Relaxed structures: CoSO

Sheets with different numbers of (0001) layers were taken from layered CoSO, stacked as in the bulk. Each sheet stands free in vacuum, and its atoms and in-plane lattice relaxed.

A sheet of CoSO (P3m1), 1 layer, relaxed in rev-vdW-DF2 (VASP):
3
Lattice="2.9288 0 0 -1.4644 2.5365 0 0 0 15.2021" pbc="T T F"
O 0 0 6.46
Co 1.464 0.845 7.314
S 0 1.691 8.805

A sheet of CoSO (P3m1), 2 layers, relaxed in rev-vdW-DF2 (VASP):
6
Lattice="2.9941 0 0 -1.4971 2.593 0 0 0 19.7054" pbc="T T F"
O 0 0 6.445
Co 1.497 0.864 7.273
S 0 1.729 8.672
O 0 0 11.054
Co 1.497 0.864 11.93
S 0 1.729 13.294
